Orthorhombic Fe5Pd6Ge from first principles

Fe5Pd6Ge was derived from Fe5Ni6Ge (Immm) by replacing Ni by Pd.

How was it computed?
r2SCAN: meta-GGA DFT (VASP), gave the structure
PBEsol: plane-wave DFT (VASP), relaxed for itself
PET-OMat-S: machine-learned potential, relaxed for itself
SOGGA11: plane-wave DFT (VASP), at the r2SCAN geometry

Computing times, on virtual CPUs of a shared Intel Xeon server
Method | k-points | One run
r2SCAN (VASP) | 9×9×9 | not given
PBEsol (VASP) | 9×9×9 | not given
SOGGA11 (VASP) | 9×9×9 | not given
PET-OMat-S | n/a | under 1 s on 1 CPU
PBEsol+DMFT (w2dynamics) | 10×10×10 | 39 min on 16 CPUs
One run is the wall time to compute the 12-atom cell from scratch, at fixed geometry with those k-points, plus any analysis of its bands, orbitals and charges, which differs between methods. DMFT's k-points and times are for primitive cells, which can have fewer atoms, and one run covers its bands and all the iterations of its loop.

SOGGA11 is a GGA of the Minnesota family, which keeps the gradient expansion to second order and was otherwise fitted to molecules. The density of states is a broadened average over interpolated bands, and can be 20% or more from the value at the Fermi level itself. The spins were started parallel, and another order may lie lower.

Where are the atoms?
The crystal is orthorhombic, Immm (No. 71), with a = 3.877 Å, b = 7.406 Å, c = 11.618 Å. Its sites are Fe 2a (0, 0, 0), 4i (0, 0, 0.3157), 4j (1/2, 0, 0.1595); Pd 4h (0, 0.238, 1/2), 8l (0, 0.258, 0.1666); Ge 2d (0, 1/2, 0).

What does the calculation predict?
Property | r2SCAN | PBEsol | PET-OMat-S | SOGGA11
Formation energy (eV/atom) | −0.164 | −0.107 | −0.115 | n/a
Spin moment per atom (μB) | 1.44 | 1.34 | n/a | 1.34
Volume per atom (Å³) | 13.90 | 13.41 | 14.06 | n/a
Bulk modulus (GPa) | n/a | n/a | 139 | n/a
Density of states within 0.4 eV of E_F (states/eV per atom) | 0.63 | 0.78 | n/a | 0.86

It has no band gap in r2SCAN, and the states at the Fermi level are mainly Fe d and Pd d. Dynamical mean-field theory (PBEsol+DMFT in w2dynamics; U = 6.6 eV and J = 0.82 eV on Fe d; U = 5.1 eV and J = 0.7 eV on Pd d) describes the paramagnet at 600 K. Such results depend on U and J. The paramagnet is a metal whose carriers scatter strongly off the large moments of Fe, so no mass enhancement is given. It has unscreened d moments of up to 2.8 μB.

What is known of its stability?
At 0 K, PET-OMat-S finds no imaginary vibration in a supercell of 24 atoms.